Computed properties of In4Al2PBi5 (P3m1)

This crystal was modelled from Ga4Al2PSb5 (P3m1; itself made from GaSb by substitution) by replacing Ga by In, then replacing Sb by Bi.

How was it computed?
The geometry is from r2SCAN (our DFT code, 500 eV cutoff) under symmetry constraints. Values from PBEsol (our DFT code) and the machine-learned potential PET-OMAD-S follow a separate relaxation.

Computing times, on virtual CPUs of a shared AMD EPYC server
Method | k-points | One run
r2SCAN (our DFT code) | 6×6×1 | 56 s on 1 CPU
r2SCAN (VASP) | 6×6×1 | not given
PBEsol (our DFT code) | 6×6×1 | 39 s on 1 CPU
TASK (GPAW) | 6×6×1 | not given
PBE0 (VASP) | 4×4×1 | not given
HSE06 (our DFT code) | 4×4×1 | 78 s on 2 CPUs
PET-OMAD-S | n/a | under 1 s on 1 CPU
One run is the wall time to compute the 12-atom cell from scratch, at fixed geometry with those k-points, plus any analysis of its bands, orbitals and charges, which differs between methods. Semilocal runs correct the energies, forces and stresses of HSE06 (our DFT code) for a coarse k-mesh, and a single run's time leaves them out.

The formation energy's elemental references include orthorhombic P.

Where are the atoms?
The crystal is trigonal (P3m1). Its primitive cell in extended XYZ format, in Å:
12
Lattice="-2.2819 3.9524 0 -2.2819 -3.9524 0 0 0 22.7358" pbc="T T T"
Al -2.282 1.317 3.654
Al -2.282 1.317 18.724
P -2.282 -1.317 18.186
In -2.282 -1.317 22.585
In -2.282 1.317 11.571
In -2.282 -1.317 7.54
In -2.282 -1.317 15.606
Bi -2.282 1.317 6.423
Bi -2.282 -1.317 2.773
Bi -2.282 1.317 14.47
Bi -2.282 -1.317 10.451
Bi -2.282 1.317 21.481

What does the calculation predict?
Property | Method and value
Formation energy (eV/atom) | r2SCAN gives −0.023, PBEsol gives 0.102, PET-OMAD-S gives 0.084
Volume per atom (Å³) | r2SCAN gives 34.18, PBEsol gives 33.66, PET-OMAD-S gives 33.58
Bulk modulus (GPa) | PBEsol gives 40, PET-OMAD-S gives 39
Shear modulus (GPa) | PBEsol gives 17, PET-OMAD-S gives 15

It has no band gap in r2SCAN. It has none in HSE06 either.

What is known of its stability?
At 0 K, r2SCAN finds no imaginary vibration at the zone centre, though PET-OMAD-S finds a vibration that is very soft or unstable.